Relaxed structures from a DFT study of B on O's site in MgAl2O4 (Fd-3m)

They can include metastable forms and reference structures, such as a clean host or a free molecule. Learned potentials proposed many of the starting structures, and made any amorphous part.

A periodic cell (Al24BMg12O47, charge -3), relaxed in r2SCAN:
84
Lattice="-8.0847 -4.0424 4.0424 -4.0424 4.0424 8.0847 -4.0424 8.0847 -4.0424" pbc="T T T"
Al -4.038 6.061 -2.011
Al -6.083 8.04 -1.996
O -5.935 6.149 -1.909
O -9.982 3.865 -0.182
O -4.14 6.16 -0.088
O -5.951 7.945 -0.097
Al -2.036 2.007 -0.021
Al -8.058 4.041 -0.001
O -7.831 5.892 0
Al -6.023 6.034 -0.007
O -3.923 1.888 0.119
O -6.072 4.126 0.075
Mg -11.258 4.908 0.867
Mg -7.026 9.119 0.981
Mg -7.065 1.037 1.064
O -7.818 4.062 1.848
O -10.205 1.941 1.92
O -2.122 1.883 1.907
O -6.155 5.943 1.9
Al -10.108 0.02 2.016
O -3.949 0.07 1.963
Al -4.019 1.997 2.041
Al -6.002 4.049 1.975
B -10.122 6.084 1.999
Al -8.154 6.074 2.009
Al -10.11 8.043 2.019
O -8.221 -0.112 2.101
O -5.889 2.163 2.097
O -12.306 3.865 2.143
O -4.095 3.938 2.126
O -8.084 8.116 2.186
Mg -9.212 3.313 2.91
Mg -5.1 7.048 3.07
Mg -5.181 -1.126 3.293
O -8.282 -1.926 3.843
O -10.024 -0.111 3.904
O -4.136 2.142 3.926
O -5.908 3.955 3.915
Al -8.108 0.047 4.017
O -6.267 0.278 4
Al -6.114 2.081 4.001
Al -3.994 4.021 4.027
Al -10.118 6.07 3.967
O -8.085 6.246 4.039
O -9.94 8.119 4.037
Al -8.081 8.107 4.043
O -8.044 2.07 4.082
Al -12.125 4.041 4.067
O -6.144 8.226 4.183
O -7.945 10.041 4.178
O -10.275 4.064 4.303
O -12.124 5.893 4.291
Mg -7.075 5.014 5.05
Mg -11.061 1.038 5.06
Mg -11.143 9.12 5.099
O -8.123 0.278 5.86
O -6.213 1.941 5.911
O -3.931 4.119 5.943
Al -8.124 2.082 6.011
O -10.224 5.945 5.968
Al -14.121 8.04 6.043
O -7.942 8.225 5.98
O -12.049 4.126 6.051
Al -10.15 4.051 6.12
Al -12.13 6.034 6.101
O -5.982 6.167 6.143
O -10.028 2.164 6.236
O -8.21 3.956 6.217
O -14.033 6.148 6.188
O -12.221 7.945 6.172
Mg -8.838 -1.122 6.946
Mg -9.054 7.047 7.025
Mg -5.065 2.97 7.06
O -8.199 2.141 7.989
O -10 3.938 8.028
O -12.212 6.159 7.984
Al -10.085 1.998 8.106
Al -8.098 4.02 8.131
Al -14.134 6.061 8.086
O -10.162 0.069 8.176
O -12.006 1.889 8.202
O -6.182 4.12 8.194
O -10.218 1.883 10.003
Al -12.146 2.007 10.089

A periodic cell (Al24BMg12O47, charge -1, atomic moments summing to 1.2 μB), relaxed in r2SCAN:
84
Lattice="-8.0847 -4.0424 4.0424 -4.0424 4.0424 8.0847 -4.0424 8.0847 -4.0424" pbc="T T T"
Al -4.047 6.064 -2.016
Al -6.073 8.068 -2.004
O -5.954 6.164 -1.912
O -9.98 3.9 -0.147
O -4.146 6.174 -0.1
O -5.948 7.967 -0.098
Al -2.044 2.035 -0.02
Al -8.06 4.046 0.007
Al -6.043 6.055 0
O -3.926 1.897 0.12
O -6.119 4.15 0.09
O -7.91 5.932 0.096
Mg -11.331 4.907 0.791
Mg -7.063 1.036 1.033
Mg -7.067 9.088 1.012
O -3.933 0.088 1.942
O -10.222 1.933 1.902
O -2.117 1.901 1.909
O -7.859 4.087 1.894
O -6.134 5.944 1.919
Al -4.017 2.008 2.038
Al -6.003 4.037 1.994
B -10.099 6.046 2.027
O -8.221 -0.091 2.095
O -5.904 2.147 2.106
O -12.27 3.901 2.142
O -4.107 3.93 2.132
Al -8.037 6.02 2.083
O -8.183 7.986 2.141
Mg -9.148 3.152 2.975
Mg -5.087 -1.043 3.125
Mg -5.061 7.069 3.064
O -8.27 -1.877 3.855
O -10.029 -0.091 3.905
O -4.14 2.132 3.939
O -5.917 3.942 3.925
O -9.984 7.988 3.945
Al -8.114 0.046 4.011
O -6.226 0.216 4.05
Al -6.089 2.06 4.006
Al -4.01 4.028 4.041
O -8.095 6.214 4.029
Al -8.093 8.098 4.033
O -8.017 1.996 4.107
Al -12.117 4.046 4.063
Al -10.041 6.022 4.089
O -6.173 8.222 4.148
O -7.975 10.023 4.148
O -12.029 5.932 4.215
O -10.231 4.087 4.265
Mg -11.092 1.036 5.061
Mg -7.051 5.011 5.074
Mg -11.114 9.089 5.059
O -8.075 0.216 5.899
O -6.203 1.924 5.921
Al -6.126 0.007 5.998
Al -8.118 2.059 6.035
O -3.93 4.146 5.964
O -12.034 4.151 6.005
O -10.205 5.944 5.99
Al -6.078 8.102 6.047
O -7.976 8.222 5.952
Al -10.13 4.037 6.121
Al -12.125 6.056 6.082
O -5.977 6.187 6.148
Al -14.128 8.068 6.05
O -10.019 2.147 6.221
O -8.2 3.942 6.208
O -14.037 6.164 6.171
O -12.222 7.967 6.177
Mg -8.999 -1.043 7.038
Mg -5.078 2.999 7.046
Mg -9.06 7.069 7.064
O -8.187 2.132 7.984
O -9.991 3.93 8.018
O -12.224 6.174 7.978
Al -10.087 2.008 8.107
Al -8.083 4.028 8.115
Al -14.14 6.063 8.078
O -10.183 0.087 8.192
O -12.005 1.897 8.2
O -6.161 4.146 8.195
O -10.216 1.902 10.008
Al -12.145 2.035 10.082

A periodic cell (Al24BMg12O47, charge +1), relaxed in r2SCAN:
84
Lattice="-8.0847 -4.0424 4.0424 -4.0424 4.0424 8.0847 -4.0424 8.0847 -4.0424" pbc="T T T"
Al -4.068 6.036 -2.009
Al -6.052 8.06 -2.042
O -5.977 6.138 -1.922
O -4.167 6.125 -0.104
O -5.965 7.918 -0.132
Al -2.002 2.003 -0.004
O -10.024 3.964 -0.027
Al -8.124 4.045 0.044
Al -6.069 6.046 -0.024
O -3.918 1.902 0.097
O -6.211 4.167 0.108
O -8.012 5.99 0.156
Mg -6.858 9.218 0.925
Mg -7.056 0.969 1.012
Mg -11.111 5.135 1.151
O -3.913 0.104 1.88
O -10.254 1.879 1.94
O -2.117 1.887 1.914
O -8.016 4.21 1.942
O -6.122 5.946 1.904
Al -4.025 2.011 1.994
Al -6.029 4.072 1.983
Al -7.948 6.105 2.025
O -8.205 -0.135 2.107
O -5.962 2.196 2.054
O -4.126 3.917 2.129
O -7.925 8.047 2.106
O -12.242 3.899 2.155
B -10.686 7.163 2.447
Mg -5.014 -1.052 2.93
Mg -9.125 3.019 3.033
Mg -5.054 7.048 3.09
O -8.294 6.17 3.848
O -8.156 -1.918 3.922
O -9.974 -0.136 3.935
O -6.131 0.237 3.872
Al -6.129 2.138 3.9
O -4.168 2.107 3.926
O -5.965 3.978 3.888
O -10.118 7.853 3.865
Al -8.06 -0.027 3.995
Al -4.02 4.033 4.038
Al -8.09 8.069 4.048
Al -12.166 3.979 4.093
Al -10.247 5.976 4.142
O -7.995 1.886 4.16
O -10.259 4.115 4.176
O -6.194 8.162 4.19
O -8.025 9.954 4.168
O -12.199 5.856 4.347
Mg -7.112 5.072 5.032
Mg -11.094 0.988 5.051
Mg -11.133 9.039 5.058
Al -5.497 0.305 5.535
O -6.107 1.966 5.843
O -3.924 4.138 5.944
O -8.023 8.146 5.942
O -7.9 -0.025 5.977
O -12.007 4.078 6.03
O -10.239 5.912 6.005
Al -8.033 1.991 6.067
Al -10.11 3.981 6.1
Al -14.152 8.081 6.111
Al -6.074 8.053 6.071
O -9.944 2.068 6.178
O -8.186 3.908 6.156
Al -12.159 6.02 6.178
O -5.953 6.146 6.167
O -12.246 7.969 6.236
O -14.055 6.199 6.286
Mg -9.073 -1.093 7.107
Mg -5.027 3.053 7.081
Mg -9.122 7.057 7.109
O -8.145 2.096 7.953
O -9.965 3.887 7.987
Al -10.077 1.968 8.08
Al -8.06 4.029 8.067
Al -14.181 6.062 8.144
O -12.258 6.168 8.053
O -10.191 0.054 8.209
O -11.988 1.877 8.189
O -6.158 4.143 8.184
O -10.202 1.877 9.978
Al -12.119 1.997 10.094

A periodic cell (Al24BMg12O47, charge +3), relaxed in r2SCAN:
84
Lattice="-8.0847 -4.0424 4.0424 -4.0424 4.0424 8.0847 -4.0424 8.0847 -4.0424" pbc="T T T"
Al -4.079 6.053 -2.05
O -5.978 6.161 -1.899
O -10.016 3.929 -0.143
Al -8.14 4.051 -0.064
O -4.142 6.18 -0.126
O -5.976 7.969 -0.092
Al -2.034 2.051 0.008
Al -6.057 6.062 -0.026
O -3.943 1.942 0.134
O -6.265 4.141 0.204
O -8.002 5.948 0.16
Mg -11.192 5.029 0.937
Mg -7.066 1.026 1.03
Mg -7.092 9.14 0.979
O -10.284 1.86 1.845
O -3.939 0.131 1.931
O -2.124 1.925 1.925
O -6.161 5.938 1.923
Al -2.048 0.017 2.012
Al -4.02 2.032 2.036
Al -5.916 4.057 2.044
Al -7.936 6.234 1.981
O -8.204 -0.065 2.144
O -5.985 2.184 2.146
O -12.272 3.93 2.113
O -4.103 3.951 2.135
O -8.355 4.207 2.061
O -8.267 7.998 2.1
B -9.495 4.83 2.639
Mg -5.055 -0.992 3.032
Mg -9.083 2.613 3.034
Mg -4.996 7.1 3.011
O -10.073 4.198 3.77
O -8.201 -1.883 3.927
O -9.986 -0.067 3.925
O -4.168 2.17 3.932
O -5.964 3.988 3.905
O -8.253 6.198 3.88
O -10.029 7.999 3.864
Al -6.048 2.077 4.042
Al -12.189 4.05 3.988
Al -8.088 8.135 4.042
Al -8.063 -0.02 4.067
Al -4.023 4.077 4.054
O -11.97 5.949 4.127
O -6.205 8.169 4.097
O -8.01 9.999 4.118
O -6.141 0.103 4.208
O -7.912 1.876 4.22
Al -10.149 6.237 4.196
Mg -11.15 9.142 5.037
Mg -11.099 1.028 5.062
Mg -7.078 5.083 5.053
O -11.926 4.14 5.865
O -3.925 4.183 5.941
O -8.032 8.169 5.924
O -7.922 0.102 5.988
O -6.168 2.036 5.961
O -10.206 5.938 5.97
Al -6.091 8.051 6.039
Al -6.07 0.249 6.06
Al -8.088 2.077 6.082
O -9.984 2.184 6.147
Al -12.155 6.061 6.07
O -8.226 3.987 6.166
Al -10.086 4.057 6.212
O -14.029 6.161 6.151
O -5.955 6.189 6.174
O -12.222 7.968 6.151
Mg -9.098 -0.992 7.074
Mg -5.043 3.121 7.087
Mg -9.117 7.101 7.134
O -8.198 2.171 7.962
O -9.994 3.951 8.025
Al -14.179 6.052 8.05
O -12.255 6.18 7.987
Al -10.094 2.031 8.11
Al -8.075 4.078 8.108
O -10.199 0.131 8.191
O -11.996 1.942 8.187
O -6.188 4.183 8.205
O -10.204 1.924 10.006
Al -10.118 0.017 10.081
Al -12.122 2.051 10.095

A periodic cell (Al24BMg12O47, charge -2, atomic moments summing to 0.6 μB), relaxed in r2SCAN:
84
Lattice="-8.0847 -4.0424 4.0424 -4.0424 4.0424 8.0847 -4.0424 8.0847 -4.0424" pbc="T T T"
Al -4.028 6.07 -2.025
Al -6.062 8.064 -2.002
O -5.92 6.173 -1.921
O -9.973 3.872 -0.171
O -4.135 6.17 -0.104
O -5.941 7.955 -0.103
Al -2.034 2.024 -0.015
Al -8.045 4.031 -0.015
O -7.841 5.896 0.007
Al -6.019 6.039 -0.015
O -3.921 1.893 0.124
O -6.079 4.126 0.073
Mg -11.229 4.939 0.82
Mg -7.065 1.039 1.048
Mg -7.06 9.081 1.001
O -10.204 1.937 1.905
O -2.119 1.898 1.913
O -7.83 4.057 1.855
O -6.148 5.935 1.899
O -3.938 0.08 1.959
Al -4.019 2.002 2.045
Al -5.998 4.036 1.978
Al -8.108 6.003 1.999
B -10.098 6.079 2.047
O -8.221 -0.1 2.099
O -5.894 2.151 2.106
O -12.257 3.909 2.13
O -4.1 3.935 2.133
O -8.169 8.014 2.143
Mg -9.168 3.225 2.954
Mg -5.084 7.047 3.062
Mg -5.128 -1.075 3.22
O -8.266 -1.899 3.867
O -10.026 -0.099 3.907
O -4.138 2.137 3.941
O -5.919 3.95 3.922
Al -8.116 0.055 4.014
O -6.257 0.253 4.034
Al -6.1 2.07 4.011
Al -4.011 4.026 4.039
Al -10.105 6.074 4.039
O -8.106 6.225 4.021
O -9.958 8.083 4.02
Al -8.092 8.094 4.029
O -8.035 2.032 4.1
Al -12.116 4.047 4.066
O -6.161 8.216 4.157
O -7.953 10.027 4.152
O -10.258 4.07 4.283
O -12.102 5.912 4.26
Mg -11.078 1.039 5.06
Mg -7.071 5.021 5.058
Mg -11.13 9.122 5.099
O -8.106 0.249 5.888
O -6.217 1.935 5.924
Al -6.14 -0.02 6.047
Al -8.125 2.076 6.031
O -12.044 4.129 6.029
O -3.933 4.137 5.959
O -10.221 5.945 5.975
Al -14.128 8.049 6.047
O -7.948 8.224 5.963
Al -10.142 4.045 6.115
Al -12.137 6.033 6.086
Al -6.071 8.102 6.051
O -10.025 2.156 6.231
O -8.207 3.952 6.213
O -14.046 6.146 6.176
O -5.978 6.174 6.15
O -12.226 7.945 6.164
Mg -8.959 -1.056 7.024
Mg -9.046 7.05 7.032
Mg -5.075 2.987 7.06
O -8.197 2.14 7.993
O -9.997 3.939 8.024
O -12.218 6.157 7.97
Al -10.091 2.013 8.112
Al -8.092 4.027 8.127
Al -14.137 6.055 8.076
O -10.182 0.086 8.19
O -12.008 1.895 8.209
O -6.172 4.138 8.198
O -10.219 1.895 10.014
Al -12.145 2.025 10.095

A periodic cell (Al24BMg12O47, atomic moments summing to 1.7 μB), relaxed in r2SCAN:
84
Lattice="-8.0847 -4.0424 4.0424 -4.0424 4.0424 8.0847 -4.0424 8.0847 -4.0424" pbc="T T T"
Al -4.047 6.05 -2.008
Al -6.079 8.07 -1.999
O -5.954 6.158 -1.907
O -9.968 3.894 -0.148
O -4.138 6.168 -0.099
O -5.945 7.967 -0.094
Al -2.04 2.037 -0.011
Al -8.066 4.046 0.009
Al -6.033 6.056 -0.004
O -3.925 1.901 0.121
O -6.14 4.152 0.111
O -7.917 5.95 0.094
Mg -11.39 4.791 0.735
Mg -7.059 1.021 1.024
Mg -7.061 9.1 1.002
O -3.932 0.096 1.93
O -10.222 1.918 1.903
O -2.121 1.904 1.915
O -7.911 4.137 1.909
O -6.13 5.959 1.918
Al -4.025 2.016 2.035
Al -6.025 4.04 2.012
B -10.143 6.022 1.982
Al -7.997 6.068 2.021
O -8.205 -0.097 2.112
O -5.927 2.141 2.122
O -4.125 3.93 2.136
O -8.189 7.996 2.135
O -12.273 3.893 2.157
Mg -9.127 3.094 2.998
Mg -5.07 -1.028 3.082
Mg -5.037 7.077 3.054
O -8.242 -1.88 3.882
O -10.012 -0.097 3.919
O -4.149 2.136 3.942
O -5.935 3.946 3.93
O -8.183 6.192 3.94
O -9.99 7.995 3.934
Al -8.096 0.028 4.028
Al -6.079 2.049 4.016
Al -4.023 4.037 4.045
Al -8.086 8.1 4.039
O -6.192 0.169 4.116
O -7.998 1.956 4.127
Al -12.116 4.045 4.059
Al -10.103 6.067 4.127
O -6.179 8.2 4.147
O -10.216 4.137 4.215
O -12.03 5.949 4.208
O -7.974 10.027 4.151
Mg -7.077 5.045 5.048
Mg -11.1 1.02 5.066
Mg -11.123 9.099 5.064
O -8.008 0.168 5.932
O -6.195 1.942 5.929
O -7.978 8.2 5.946
Al -6.075 0.077 6.048
Al -8.108 2.049 6.046
O -12.013 4.152 5.984
O -3.922 4.153 5.976
O -10.207 5.958 5.995
Al -14.123 8.071 6.046
Al -10.113 4.039 6.1
Al -12.129 6.057 6.091
Al -6.067 8.092 6.057
O -10.002 2.14 6.198
O -8.194 3.945 6.19
O -14.032 6.159 6.172
O -5.972 6.182 6.152
O -12.219 7.967 6.18
Mg -5.08 3.013 7.045
Mg -9.042 -1.029 7.055
Mg -9.07 7.077 7.088
O -8.183 2.136 7.976
O -9.988 3.929 7.999
O -12.225 6.169 7.986
Al -10.089 2.015 8.099
Al -8.079 4.036 8.101
Al -14.133 6.05 8.078
O -10.195 0.096 8.192
O -12.004 1.902 8.2
O -6.148 4.153 8.202
O -10.21 1.904 10.003
Al -12.135 2.036 10.085

A periodic cell (Al24BMg12O47, charge +2, atomic moments summing to 0.6 μB), relaxed in r2SCAN:
84
Lattice="-8.0847 -4.0424 4.0424 -4.0424 4.0424 8.0847 -4.0424 8.0847 -4.0424" pbc="T T T"
Al -4.076 6.059 -2.028
O -5.995 6.15 -1.887
O -10.018 3.911 -0.196
O -4.15 6.188 -0.113
O -5.975 7.976 -0.09
Al -2.032 2.048 0.008
Al -8.146 4.067 -0.035
Al -6.078 6.074 -0.001
O -3.946 1.938 0.127
O -6.257 4.146 0.202
O -7.999 5.965 0.168
Mg -11.231 4.938 0.899
Mg -7.07 1.029 1.022
Mg -7.097 9.121 0.989
O -3.952 0.127 1.926
O -10.259 1.88 1.87
O -2.136 1.92 1.921
O -6.165 5.947 1.938
Al -2.064 0.001 2.023
Al -4.031 2.032 2.031
Al -5.954 4.067 2.048
O -8.321 4.255 2.025
O -8.189 -0.077 2.146
O -5.988 2.182 2.146
O -12.325 3.911 2.112
O -4.122 3.95 2.134
Al -7.979 6.183 2.063
O -8.249 7.991 2.118
B -9.669 4.862 2.461
Mg -5.059 -1.009 3.042
Mg -9.085 2.74 3.044
Mg -5.005 7.112 3.011
O -10.105 4.255 3.808
O -8.198 -1.893 3.931
O -9.984 -0.076 3.94
O -4.169 2.16 3.93
O -5.962 3.972 3.915
O -10.012 7.991 3.88
Al -6.054 2.06 4.043
Al -12.164 4.068 3.984
Al -4.028 4.07 4.049
O -8.15 6.268 3.979
Al -8.064 -0.02 4.065
O -11.962 5.966 4.131
Al -8.065 8.13 4.064
O -6.172 8.203 4.121
O -7.997 10.004 4.132
O -6.146 0.105 4.202
O -7.929 1.881 4.2
Al -10.067 6.183 4.15
Mg -11.141 9.122 5.032
Mg -11.107 1.03 5.059
Mg -7.062 5.081 5.068
O -11.927 4.146 5.872
O -3.93 4.174 5.937
O -7.927 0.105 5.983
O -6.17 2.005 5.96
O -10.192 5.947 5.964
O -8.008 8.203 5.958
Al -6.058 0.196 6.072
Al -8.086 2.06 6.076
O -9.984 2.182 6.142
O -14.017 6.149 6.134
Al -12.131 6.074 6.051
Al -6.073 8.074 6.056
O -8.214 3.972 6.167
Al -10.082 4.068 6.175
O -5.947 6.195 6.183
O -12.219 7.976 6.154
Mg -9.088 -1.009 7.07
Mg -5.047 3.094 7.082
Mg -9.118 7.112 7.124
O -8.199 2.161 7.961
O -9.996 3.95 8.007
O -12.242 6.188 7.979
Al -10.099 2.032 8.098
Al -8.081 4.07 8.101
Al -14.157 6.059 8.053
O -10.204 0.127 8.177
O -12.002 1.938 8.183
O -6.192 4.174 8.199
O -10.208 1.92 9.994
Al -10.107 0.001 10.065
Al -12.121 2.047 10.097

A periodic cell (Al24BMg12O47, charge +5), relaxed in r2SCAN:
84
Lattice="-8.0847 -4.0424 4.0424 -4.0424 4.0424 8.0847 -4.0424 8.0847 -4.0424" pbc="T T T"
Al -4.049 6.029 -2.074
O -5.947 6.147 -1.949
O -4.159 6.197 -0.208
O -5.927 7.967 -0.154
O -9.924 3.911 -0.087
Al -6.018 6.068 -0.051
Al -2.064 1.964 -0.012
O -3.97 1.875 0.114
Al -8.038 4.045 0.052
O -6.131 4.171 0.142
O -7.947 5.97 0.193
Mg -11.305 4.838 0.766
Mg -6.939 9.155 0.949
Mg -7.03 0.968 1.038
O -3.973 0.044 1.901
O -2.178 1.83 1.894
O -10.223 1.87 1.92
O -5.98 5.948 1.908
Al -2.048 -0.022 1.992
Al -4.072 1.917 2.03
Al -5.961 4.023 2.02
O -7.934 4.209 1.973
Al -7.747 6.047 2.027
Al -10.063 -0.015 2.053
O -5.952 2.129 2.149
O -12.242 3.892 2.065
O -8.117 7.926 2.15
O -8.177 -0.115 2.164
O -4 3.876 2.164
Mg -9.049 2.975 3.012
Mg -4.897 7.099 3.027
Mg -5.038 -1.047 3.065
B -11.599 7.229 3.163
O -10.315 7.725 3.591
O -11.876 6.06 3.792
O -8.208 -1.904 3.937
O -5.938 3.948 3.923
Al -12.135 4.015 3.93
O -8.217 6.195 3.861
Al -8.075 -0.057 3.994
Al -6.086 2.084 4.004
O -4.201 2.085 3.985
Al -7.815 8.066 4.043
O -9.986 -0.135 4.068
Al -4.051 4.023 4.13
O -10.198 4.156 4.1
O -7.97 9.915 4.097
O -7.973 1.816 4.224
O -6.042 8.172 4.157
O -6.185 0.024 4.261
Al -9.937 5.916 4.283
Mg -11.237 1.095 4.934
Mg -7.026 5.052 5.076
Mg -11.195 9.171 5.105
O -12.005 4.231 5.831
Al -5.756 0.308 5.943
O -7.979 8.134 5.886
O -6.21 1.981 5.969
O -3.907 4.14 6.017
O -10.233 5.968 6
Al -8.109 2.131 6.065
Al -10.139 3.977 6.087
O -8.254 3.96 6.127
Al -14.107 8.065 6.067
O -8.045 -0.135 6.153
O -10.007 2.011 6.159
Al -12.105 6.073 6.236
O -13.963 6.158 6.208
O -5.953 6.191 6.196
O -12.178 7.944 6.191
Mg -9.969 -0.433 6.435
Mg -5.043 3.051 7.096
Mg -9.075 7.082 7.116
O -8.2 2.115 7.922
O -10.038 3.878 7.941
Al -10.111 1.996 8.146
Al -8.113 4.038 8.086
Al -14.079 6.055 8.118
O -12.185 6.175 8.062
O -10.205 0.082 8.241
O -12 1.881 8.227
O -6.201 4.121 8.169
O -10.187 1.889 10.031
Al -12.113 2.006 10.108

A periodic cell (Al24BMg12O47, charge +4, atomic moments summing to 0.3 μB), relaxed in r2SCAN:
84
Lattice="-8.0847 -4.0424 4.0424 -4.0424 4.0424 8.0847 -4.0424 8.0847 -4.0424" pbc="T T T"
Al -4.044 6.049 -2.073
O -5.945 6.156 -1.949
O -4.171 6.197 -0.195
O -5.935 7.971 -0.15
O -9.957 3.921 -0.083
Al -2.036 1.954 -0.011
Al -8.055 4.041 0.035
Al -6.04 6.066 -0.045
O -3.96 1.882 0.104
O -6.138 4.163 0.129
O -7.954 5.962 0.157
Mg -7.039 0.975 1.022
Mg -11.117 5.027 0.978
Mg -6.975 9.141 0.963
O -3.966 0.055 1.891
O -2.169 1.835 1.884
O -10.215 1.87 1.926
O -6.054 5.951 1.907
Al -10.067 -0.018 2.039
Al -2.031 -0.017 1.987
Al -4.069 1.93 2.019
Al -5.994 4.029 2.013
O -7.945 4.182 1.956
Al -7.866 6.04 2.014
O -8.18 -0.117 2.148
O -5.953 2.132 2.138
O -12.228 3.915 2.069
O -4.006 3.888 2.151
O -8.147 7.94 2.16
Mg -5.037 -1.044 3.042
Mg -9.047 2.969 3.021
Mg -4.937 7.088 3.015
B -11.537 7.193 3.194
O -10.334 7.795 3.741
O -8.179 -1.925 3.937
O -5.942 3.932 3.919
Al -12.144 4.014 3.941
O -11.924 6.078 3.881
O -8.184 6.2 3.897
Al -8.06 -0.063 3.971
Al -6.067 2.052 4.012
O -4.183 2.094 3.958
Al -7.839 8.069 4.043
O -9.962 -0.141 4.074
Al -4.051 4.024 4.109
O -10.207 4.128 4.114
O -7.961 9.916 4.115
O -6.179 0.064 4.199
O -7.975 1.812 4.23
Al -9.925 5.901 4.209
O -6.054 8.177 4.155
Mg -11.222 1.089 4.925
Mg -7.015 5.051 5.075
Mg -11.187 9.163 5.102
O -12.015 4.215 5.839
Al -5.838 0.18 5.948
O -7.968 8.145 5.903
O -6.188 1.922 5.975
O -3.919 4.134 5.982
O -10.227 5.951 5.961
Al -8.079 2.126 6.071
Al -10.135 3.986 6.076
O -8.24 3.953 6.125
Al -14.125 8.068 6.075
O -7.98 -0.153 6.17
O -9.99 1.999 6.159
Al -12.113 6.077 6.188
O -13.981 6.161 6.197
O -5.944 6.188 6.199
O -12.194 7.952 6.195
Mg -9.923 -0.438 6.443
Mg -5.019 3.042 7.106
Mg -9.085 7.072 7.093
O -8.201 2.124 7.929
O -10.033 3.886 7.933
O -12.192 6.174 8.033
Al -10.111 2 8.134
Al -8.105 4.041 8.08
Al -14.093 6.07 8.111
O -10.207 0.093 8.235
O -12.005 1.887 8.212
O -6.203 4.117 8.161
O -10.197 1.894 10.019
Al -12.11 1.992 10.112

A periodic cell (Al24BMg12O47, charge +5), relaxed in r2SCAN:
84
Lattice="-8.0847 -4.0424 4.0424 -4.0424 4.0424 8.0847 -4.0424 8.0847 -4.0424" pbc="T T T"
Al -4.073 6.038 -1.943
O -5.984 6.181 -1.86
Al -6.007 8.122 -1.947
O -4.136 6.174 -0.069
O -5.976 7.967 -0.055
O -9.975 3.909 -0.011
O -3.957 1.89 0.15
Al -2.163 2.045 0.055
Al -8.051 4.01 0.115
Al -5.99 6.041 0.056
O -6.126 4.149 0.207
O -7.902 5.897 0.273
Mg -11.781 4.304 0.46
Mg -7.039 0.998 1.08
Mg -7.049 9.081 1.097
O -3.83 0.163 1.874
O -2.094 1.961 1.939
O -10.25 1.867 1.955
O -7.909 4.173 2.025
O -6.032 5.962 1.992
Al -4.004 2.036 2.084
Al -5.984 4.054 2.064
Al -7.819 6.041 2.104
O -8.302 7.885 2.112
O -8.221 -0.135 2.209
O -5.917 2.12 2.218
O -12.227 3.922 2.229
O -4.091 3.918 2.221
Mg -9.15 3.077 3.015
Mg -4.541 -1 3.082
Mg -4.978 7.119 3.099
B -6.693 -1.497 3.581
O -8.302 6.161 3.888
O -10.073 7.889 3.859
O -7.972 -1.884 3.963
O -10.07 -0.139 3.965
O -4.156 2.125 4.028
Al -6.063 2.242 4.032
O -5.887 4.037 4.017
Al -8.313 0.162 4.084
O -7.934 1.925 4.126
Al -3.969 4.043 4.095
Al -12.11 4.055 4.096
Al -8.122 8.1 4.055
O -6.124 -0.42 4.227
O -10.188 4.198 4.206
O -11.977 5.977 4.22
O -6.232 8.16 4.167
O -8.014 10.083 4.162
Al -10.121 6.053 4.314
Mg -11.16 1.021 5.104
Mg -7.144 5.092 5.062
Mg -11.102 9.051 5.107
O -6.184 1.875 5.842
O -7.964 0.113 5.919
O -8.049 8.181 5.934
O -11.982 4.157 6
Al -6.096 0.115 6.097
Al -8.093 2.06 6.071
Al -10.102 4.044 6.12
O -3.887 4.217 6.1
O -10.2 5.953 6.098
Al -6.147 8.088 6.072
O -9.961 2.121 6.153
O -8.157 3.929 6.223
Al -12.123 6.048 6.167
O -14.025 6.158 6.25
O -5.997 6.173 6.236
Al -14.084 8.022 6.174
O -12.218 7.985 6.279
Mg -5.158 2.976 6.96
Mg -9.064 -0.996 7.145
Mg -9.093 7.098 7.165
Al -10.056 2.019 7.983
O -8.146 2.125 8.002
O -9.982 3.873 8.041
Al -8.093 4.046 8.114
O -12.231 6.146 8.067
O -5.952 4.228 8.226
Al -14.114 6.023 8.152
O -11.921 1.931 8.26
O -10.147 0.192 8.35
Al -12.298 2.025 10.009
O -10.204 2.037 10.494

A periodic cell (Al24BMg12O47, charge +4, atomic moments summing to 0.5 μB), relaxed in r2SCAN:
84
Lattice="-8.0847 -4.0424 4.0424 -4.0424 4.0424 8.0847 -4.0424 8.0847 -4.0424" pbc="T T T"
Al -4.018 5.979 -2.022
O -5.876 6.242 -1.934
O -9.916 3.896 -0.132
O -4.129 6.162 -0.127
O -5.948 7.97 -0.094
Al -2.034 2.068 -0.004
Al -8.059 4.059 0.032
Al -6.065 6.022 -0.045
O -3.913 1.888 0.124
O -6.15 4.163 0.103
O -7.952 5.967 0.124
Mg -11.618 4.551 0.305
Mg -7.096 9.103 1.019
Mg -7.033 1.012 1.092
O -3.923 0.103 1.935
O -10.245 1.889 1.889
O -2.136 1.913 1.929
O -7.925 4.218 1.924
O -6.05 5.996 1.886
Al -2.083 0.047 2.048
Al -4.031 2.036 2.047
Al -5.991 4.051 2.027
Al -7.853 6.073 1.999
O -8.211 -0.089 2.113
O -5.93 2.165 2.141
O -4.112 3.936 2.147
O -8.298 7.903 2.079
O -12.089 4.087 2.155
B -11.191 4.998 2.812
Mg -9.04 2.997 2.918
Mg -5.071 -0.999 3.067
Mg -4.999 7.063 3.116
O -10.302 4.286 3.767
O -11.897 5.861 3.799
O -8.231 6.17 3.85
O -8.216 -1.842 3.921
O -10.028 -0.089 3.913
O -5.924 3.976 3.938
O -10.027 7.952 3.85
Al -8.106 0.026 4.023
Al -6.076 2.072 4.009
O -4.156 2.151 3.972
Al -8.068 8.124 3.994
O -7.997 1.943 4.13
Al -4.019 4.046 4.063
O -6.205 8.2 4.104
O -7.973 10.08 4.128
O -6.192 0.132 4.166
Al -9.988 6.183 4.248
Al -12.276 3.873 4.272
Mg -7.065 5.063 5.041
Mg -11.093 1.002 5.075
Mg -11.101 9.144 5.052
O -7.977 0.153 5.94
O -6.23 1.986 5.906
O -8.02 8.166 5.885
Al -6.115 0.197 6.017
Al -8.129 2.072 6.027
O -11.956 4.185 5.988
O -10.224 5.927 5.984
Al -14.076 8.083 6.039
O -3.878 4.17 6.1
O -13.956 6.134 6.149
Al -6.06 8.065 6.052
O -10.021 2.195 6.172
O -8.235 3.989 6.163
Al -12.102 6.075 6.248
O -5.959 6.182 6.155
O -12.156 7.93 6.154
Al -10.082 4.046 6.273
Mg -9.133 -0.946 7.006
Mg -5.143 3.009 6.994
Mg -9.049 7.075 7.13
O -8.167 2.161 7.951
Al -10.074 2.012 8.14
O -9.978 3.933 8.063
Al -8.06 4.051 8.125
Al -14.108 6.044 8.088
O -12.199 6.164 8.053
O -10.191 0.104 8.218
O -11.978 1.894 8.232
O -6.06 4.177 8.234
O -10.173 1.901 10.019
Al -12.113 2.068 10.098
